Trigonal Na2NbOsO6 from first principles

Na2NbOsO6 was derived from Li2NbOsO6 (R-3; itself made from LiOsO3 by substitution) by replacing Li by Na.

Method
We optimised the atoms and lattice with plane-wave PBEsol in VASP, keeping the symmetry. For comparison we relaxed it with the machine-learned potential MACE-MPA-0.

Computing times, on virtual CPUs of a shared server
Method | k-points | One run
PBEsol (VASP) | 7×7×7 | 2.9 min on 1 CPU
MACE-MPA-0 | n/a | under 1 s on 1 CPU
One run is the wall time to compute the 10-atom cell from scratch, at fixed geometry with those k-points, plus any analysis of its bands, orbitals and charges, which differs between methods.

The density of states is a broadened average over interpolated bands, and can be 20% or more from the value at the Fermi level itself.

Properties
Property | Method and value
Formation energy (eV/atom) | PBEsol gives −1.967, MACE-MPA-0 gives −1.978
Volume per atom (Å³) | PBEsol gives 11.58, MACE-MPA-0 gives 11.96
Bulk modulus (GPa) | MACE-MPA-0 gives 136
Density of states at E_F (states/eV per atom) | PBEsol gives 0.41

It has no band gap in PBEsol, and the states at the Fermi level are mainly Os d and O p.

Stability
At 0 K, MACE-MPA-0 finds no imaginary vibration in a supercell of 80 atoms.

Structure
The crystal is trigonal (R-3). Its primitive cell in JSON:
{"lattice_angstrom": [[2.7335, 1.5782, 4.4753], [-2.7335, 1.5782, 4.4753], [0.0, -3.1564, 4.4753]], "species": ["Na", "Na", "O", "O", "O", "O", "O", "O", "Nb", "Os"], "fractional": [[0.7501, 0.7501, 0.7501], [0.2499, 0.2499, 0.2499], [0.2872, 0.7531, 0.2072], [0.2072, 0.2872, 0.7531], [0.7531, 0.2072, 0.2872], [0.7928, 0.7128, 0.2469], [0.2469, 0.7928, 0.7128], [0.7128, 0.2469, 0.7928], [0.5, 0.5, 0.5], [0.0, 0.0, 0.0]]}